Relaxed structures: KZnAs

In KZnAs, every K atom was replaced by Na, Rb or Cs. Each began in the structure of KZnAs, and the atoms and the lattice relaxed within its symmetry.

KZnAs (P-6m2), relaxed in HSE06 (VASP):
{"group": "P-6m2", "cell": {"a": 4.226, "c": 5.228}, "sites": [["As", "1f", "2/3", "1/3", 0.5], ["K", "1a", 0, 0, 0], ["Zn", "1d", "1/3", "2/3", 0.5]]}

KZnAs (P-6m2), relaxed in PBEsol (Quantum ESPRESSO):
{"group": "P-6m2", "cell": {"a": 4.182, "c": 5.109}, "sites": [["As", "1f", "2/3", "1/3", 0.5], ["K", "1a", 0, 0, 0], ["Zn", "1d", "1/3", "2/3", 0.5]]}

KZnAs (P-6m2), relaxed in PBEsol+D3(BJ) (GPAW):
{"group": "P-6m2", "cell": {"a": 4.142, "c": 4.949}, "sites": [["As", "1f", "2/3", "1/3", 0.5], ["K", "1a", 0, 0, 0], ["Zn", "1d", "1/3", "2/3", 0.5]]}

KZnAs (P-6m2), relaxed in vdW-DF3-opt2 (Quantum ESPRESSO):
{"group": "P-6m2", "cell": {"a": 4.194, "c": 5.11}, "sites": [["As", "1f", "2/3", "1/3", 0.5], ["K", "1a", 0, 0, 0], ["Zn", "1d", "1/3", "2/3", 0.5]]}

KZnAs (P-6m2), relaxed in rSCAN (GPAW):
{"group": "P-6m2", "cell": {"a": 4.193, "c": 5.167}, "sites": [["As", "1f", "2/3", "1/3", 0.5], ["K", "1a", 0, 0, 0], ["Zn", "1d", "1/3", "2/3", 0.5]]}

KZnAs (P-6m2), relaxed in r2SCANh (VASP):
{"group": "P-6m2", "cell": {"a": 4.197, "c": 5.183}, "sites": [["As", "1f", "2/3", "1/3", 0.5], ["K", "1a", 0, 0, 0], ["Zn", "1d", "1/3", "2/3", 0.5]]}

KZnAs (P-6m2), relaxed in LDA (SIESTA):
{"group": "P-6m2", "cell": {"a": 4.171, "c": 4.975}, "sites": [["As", "1f", "2/3", "1/3", 0.5], ["K", "1a", 0, 0, 0], ["Zn", "1d", "1/3", "2/3", 0.5]]}

NaZnAs (P-6m2), relaxed in vdW-DF3-opt2 (Quantum ESPRESSO):
{"group": "P-6m2", "cell": {"a": 4.133, "c": 4.54}, "sites": [["As", "1f", "2/3", "1/3", 0.5], ["Na", "1a", 0, 0, 0], ["Zn", "1d", "1/3", "2/3", 0.5]]}

NaZnAs (P-6m2), relaxed in LDA (SIESTA):
{"group": "P-6m2", "cell": {"a": 4.108, "c": 4.369}, "sites": [["As", "1f", "2/3", "1/3", 0.5], ["Na", "1a", 0, 0, 0], ["Zn", "1d", "1/3", "2/3", 0.5]]}

RbZnAs (P-6m2), relaxed in PBEsol (Quantum ESPRESSO):
{"group": "P-6m2", "cell": {"a": 4.209, "c": 5.409}, "sites": [["As", "1f", "2/3", "1/3", 0.5], ["Rb", "1a", 0, 0, 0], ["Zn", "1d", "1/3", "2/3", 0.5]]}

RbZnAs (P-6m2), relaxed in PBEsol+D3(BJ) (GPAW):
{"group": "P-6m2", "cell": {"a": 4.163, "c": 5.262}, "sites": [["As", "1f", "2/3", "1/3", 0.5], ["Rb", "1a", 0, 0, 0], ["Zn", "1d", "1/3", "2/3", 0.5]]}

RbZnAs (P-6m2), relaxed in vdW-DF3-opt2 (Quantum ESPRESSO):
{"group": "P-6m2", "cell": {"a": 4.219, "c": 5.421}, "sites": [["As", "1f", "2/3", "1/3", 0.5], ["Rb", "1a", 0, 0, 0], ["Zn", "1d", "1/3", "2/3", 0.5]]}

RbZnAs (P-6m2), relaxed in LDA (SIESTA):
{"group": "P-6m2", "cell": {"a": 4.201, "c": 5.262}, "sites": [["As", "1f", "2/3", "1/3", 0.5], ["Rb", "1a", 0, 0, 0], ["Zn", "1d", "1/3", "2/3", 0.5]]}

CsZnAs (P-6m2), relaxed in PBEsol (Quantum ESPRESSO):
{"group": "P-6m2", "cell": {"a": 4.224, "c": 5.749}, "sites": [["As", "1f", "2/3", "1/3", 0.5], ["Cs", "1a", 0, 0, 0], ["Zn", "1d", "1/3", "2/3", 0.5]]}

CsZnAs (P-6m2), relaxed in PBEsol+D3(BJ) (GPAW):
{"group": "P-6m2", "cell": {"a": 4.177, "c": 5.634}, "sites": [["As", "1f", "2/3", "1/3", 0.5], ["Cs", "1a", 0, 0, 0], ["Zn", "1d", "1/3", "2/3", 0.5]]}

CsZnAs (P-6m2), relaxed in vdW-DF3-opt2 (Quantum ESPRESSO):
{"group": "P-6m2", "cell": {"a": 4.234, "c": 5.782}, "sites": [["As", "1f", "2/3", "1/3", 0.5], ["Cs", "1a", 0, 0, 0], ["Zn", "1d", "1/3", "2/3", 0.5]]}

CsZnAs (P-6m2), relaxed in rSCAN (GPAW):
{"group": "P-6m2", "cell": {"a": 4.241, "c": 5.9}, "sites": [["As", "1f", "2/3", "1/3", 0.5], ["Cs", "1a", 0, 0, 0], ["Zn", "1d", "1/3", "2/3", 0.5]]}

CsZnAs (P-6m2), relaxed in r2SCANh (VASP):
{"group": "P-6m2", "cell": {"a": 4.241, "c": 5.896}, "sites": [["As", "1f", "2/3", "1/3", 0.5], ["Cs", "1a", 0, 0, 0], ["Zn", "1d", "1/3", "2/3", 0.5]]}

CsZnAs (P-6m2), relaxed in LDA (SIESTA):
{"group": "P-6m2", "cell": {"a": 4.218, "c": 5.591}, "sites": [["As", "1f", "2/3", "1/3", 0.5], ["Cs", "1a", 0, 0, 0], ["Zn", "1d", "1/3", "2/3", 0.5]]}

RbZnAs (P-6m2), held on the lattice of KZnAs, relaxed in HSE06 (VASP):
{"group": "P-6m2", "cell": {"a": 4.227, "c": 5.228}, "sites": [["As", "1f", "2/3", "1/3", 0.5], ["Rb", "1a", 0, 0, 0], ["Zn", "1d", "1/3", "2/3", 0.5]]}

RbZnAs (P-6m2), held on the lattice of KZnAs, relaxed in PBEsol (Quantum ESPRESSO):
{"group": "P-6m2", "cell": {"a": 4.182, "c": 5.108}, "sites": [["As", "1f", "2/3", "1/3", 0.5], ["Rb", "1a", 0, 0, 0], ["Zn", "1d", "1/3", "2/3", 0.5]]}

RbZnAs (P-6m2), held on the lattice of KZnAs, relaxed in r2SCAN (VASP):
{"group": "P-6m2", "cell": {"a": 4.201, "c": 5.18}, "sites": [["As", "1f", "2/3", "1/3", 0.5], ["Rb", "1a", 0, 0, 0], ["Zn", "1d", "1/3", "2/3", 0.5]]}

RbZnAs (P-6m2), held on the lattice of KZnAs, relaxed in PBEsol+D3(BJ) (GPAW):
{"group": "P-6m2", "cell": {"a": 4.142, "c": 4.949}, "sites": [["As", "1f", "2/3", "1/3", 0.5], ["Rb", "1a", 0, 0, 0], ["Zn", "1d", "1/3", "2/3", 0.5]]}

RbZnAs (P-6m2), held on the lattice of KZnAs, relaxed in vdW-DF3-opt2 (Quantum ESPRESSO):
{"group": "P-6m2", "cell": {"a": 4.193, "c": 5.11}, "sites": [["As", "1f", "2/3", "1/3", 0.5], ["Rb", "1a", 0, 0, 0], ["Zn", "1d", "1/3", "2/3", 0.5]]}

RbZnAs (P-6m2), held on the lattice of KZnAs, relaxed in LDA (SIESTA):
{"group": "P-6m2", "cell": {"a": 4.171, "c": 4.975}, "sites": [["As", "1f", "2/3", "1/3", 0.5], ["Rb", "1a", 0, 0, 0], ["Zn", "1d", "1/3", "2/3", 0.5]]}
